Crystal record: Pb2GeHgTe4 (Cmmm)

Pb2GeHgTe4 was built from Pb2SnHgTe4 (Cmmm; itself made from PbTe by substitution) by replacing Sn by Ge.

How was it computed?
We optimised the atoms and lattice with plane-wave r2SCAN in VASP, keeping the symmetry. For comparison we relaxed it with PBEsol (VASP) and the machine-learned potential PET-MAD-S 1.6.

Computing times, on virtual CPUs of a shared Intel Xeon server
Method | k-points | One run
r2SCAN (VASP) | 5×5×8 | not given
r2SCAN (GPAW) | 5×5×8 | 3.6 min on 8 CPUs
PBEsol (VASP) | 5×5×8 | not given
TM (VASP) | 5×5×8 | not given
LAK (VASP) | 5×5×8 | not given
HSE06 (VASP) | 3×3×5 | not given
PET-MAD-S 1.6 | n/a | under 1 s on 1 CPU
One run is the wall time to compute the 8-atom cell from scratch, at fixed geometry with those k-points, plus any analysis of its bands, orbitals and charges, which differs between methods.

A machine-learned potential finds that this structure, once disturbed, distorts and gains at least 36 meV per atom. The density of states is a broadened average over interpolated bands, and can be 20% or more from the value at the Fermi level itself.

Where are the atoms?
The crystal is orthorhombic (Cmmm). Its primitive cell in POSCAR format:
Pb2GeHgTe4
1.0
4.4214 -6.3876 0
4.4214 6.3876 0
0 0 4.4568
Ge Te Hg Pb
1 4 1 2
Direct
0.5 0.5 0.5
0.7437 0.7437 0
0.262 0.738 0.5
0.738 0.262 0.5
0.2563 0.2563 0
0 0 0.5
0.5 0 0
0 0.5 0

What does the calculation predict?
Property | r2SCAN | PBEsol | PET-MAD-S 1.6
Formation energy (eV/atom) | −0.209 | −0.163 | −0.235
Volume per atom (Å³) | 31.47 | 30.14 | 31.83
Bulk modulus (GPa) | n/a | n/a | 40
Density of states at E_F (states/eV per atom) | 0.32 | 0.35 | n/a

It has no band gap in r2SCAN, and the states at the Fermi level are mainly Te p.

What is known of its stability?
At 0 K, PET-MAD-S 1.6 finds it unstable, with imaginary vibration at the zone centre (down to 59i cm⁻¹).